BaBi2O4 (Fd-3m)

BaBi2O4 was modelled from BaLu2O4 (Fd-3m) by replacing Lu by Bi.

Method
Structure relaxed by r2SCAN in the program VASP. Also run on that structure: the hybrid HSE06 (VASP). Relaxed separately: PBEsol (VASP) and the machine-learned potential MACE-MPA-0.

Computing times, on virtual CPUs of a shared AMD EPYC server
Method | k-points | One run
r2SCAN (VASP) | 5×5×5 | not given
r2SCAN (GPAW) | 5×5×5 | 10 min on 6 CPUs
PBEsol (VASP) | 5×5×5 | not given
LAK (VASP) | 5×5×5 | not given
TASK (VASP) | 5×5×5 | not given
HSE06 (VASP) | 3×3×3 | not given
MACE-MPA-0 | n/a | under 1 s on 1 CPU
One run is the wall time to compute the 14-atom cell from scratch, at fixed geometry with those k-points, plus any analysis of its bands, orbitals and charges, which differs between methods.

A machine-learned potential finds that this structure, once disturbed, distorts and gains at least 50 meV per atom. Spin-orbit coupling is left out of the properties listed below, though the crystal holds Bi.

Structure
Cubic, Fd-3m (No. 227, origin choice 1), with a = 10.317 Å
O 32e (0.1085, 0.1085, 0.3915)
Ba 8a (0, 0, 0)
Bi 16d (0.1250, 0.1250, 0.6250)

Ba has 4 O at 2.53 Å; Bi has 6 O at 2.42 Å.

Properties
Property | Method and value
Band gap (eV) | r2SCAN gives 1.62, HSE06 gives 2.30, PBEsol gives 1.27
Formation energy (eV/atom) | r2SCAN gives −1.683, PBEsol gives −1.650, MACE-MPA-0 gives −1.766
Volume per atom (Å³) | r2SCAN gives 19.61, PBEsol gives 19.29, MACE-MPA-0 gives 20.20
Bulk modulus (GPa) | MACE-MPA-0 gives 88
Harmonic-mean electron mass (m_e) | r2SCAN gives 0.423, PBEsol gives 0.406
Harmonic-mean hole mass (m_e) | PBEsol gives 2.10

In r2SCAN the gap is direct; the valence edge is mainly O p; the conduction edge is mainly Bi p.

Stability
At 0 K, MACE-MPA-0 finds it unstable, with imaginary vibration at the zone centre (down to 185i cm⁻¹).